Relaxed structures: TiSi5N8

Hydrostatic pressure was applied to TiSi5N8. The atoms and the lattice relaxed at each pressure.

TiSi5N8 (I-4), at 3 GPa, relaxed in LDA:
{"group": "I-4", "cell": {"a": 6.499, "c": 6.465}, "sites": [["N", "8g", 0.0327, 0.7777, 0.1508], ["N", "8g", 0.035, 0.734, 0.5877], ["Si", "2a", 0, 0, 0], ["Si", "8g", 0.1189, 0.2495, 0.3726], ["Ti", "2d", 0, 0.5, 0.75]]}

TiSi5N8 (I-4), at 6 GPa, relaxed in LDA:
{"group": "I-4", "cell": {"a": 6.479, "c": 6.429}, "sites": [["N", "8g", 0.0321, 0.7768, 0.1498], ["N", "8g", 0.0344, 0.7349, 0.5887], ["Si", "2a", 0, 0, 0], ["Si", "8g", 0.1189, 0.2497, 0.3726], ["Ti", "2d", 0, 0.5, 0.75]]}

TiSi5N8 (I-4), at 9 GPa, relaxed in LDA:
{"group": "I-4", "cell": {"a": 6.461, "c": 6.393}, "sites": [["N", "8g", 0.0316, 0.776, 0.1488], ["N", "8g", 0.0338, 0.7359, 0.5897], ["Si", "2a", 0, 0, 0], ["Si", "8g", 0.1189, 0.2497, 0.3725], ["Ti", "2d", 0, 0.5, 0.75]]}
